Hexagonal InBP2 from first principles

InBP2 was modelled from GaBP2 (P-6m2; itself made from BN by substitution) by replacing Ga by In.

Method
Structure relaxed by rev-vdW-DF2 in the program VASP.

Computing times, on virtual CPUs of a shared server
Method | k-points | One run
rev-vdW-DF2 (VASP) | 12×12×5 | 2.3 min on 1 CPU
r2SCAN (VASP) | 12×12×5 | 6.2 min on 1 CPU
One run is the wall time to compute the 4-atom cell from scratch, at fixed geometry with those k-points, plus any analysis of its bands, orbitals and charges, which differs between methods.

A machine-learned potential finds that this structure, once disturbed, distorts and gains at least 879 meV per atom. The density of states is a broadened average over interpolated bands, and can be 20% or more from the value at the Fermi level itself. The orbitals' densities at the program's own Fermi level add up to more than the rev-vdW-DF2 density of states. Two such values in three are over 10% too low, and some by half. The formation energy's elemental references include orthorhombic P. The Fermi velocity is from interpolated bands, which at times puts it 10 to 20% too low.

Structure
The crystal is hexagonal (P-6m2). Its primitive cell in POSCAR format:
InBP2
1.0
3.8851 0 0
-1.9425 3.3646 0
0 0 7.0724
B P In
1 2 1
Direct
0 0 0.5
0.6667 0.3333 0
0.3333 0.6667 0.5
0 0 0

Properties
Formation energy (eV/atom): rev-vdW-DF2 gives 0.969
Volume per atom (Å³): rev-vdW-DF2 gives 23.11
Density of states at E_F (states/eV per atom): rev-vdW-DF2 gives 0.20
Mean Fermi velocity (10⁵ m/s): rev-vdW-DF2 gives 3.0

It has no band gap in rev-vdW-DF2.

Stability
In rev-vdW-DF2 it is unstable against its elements.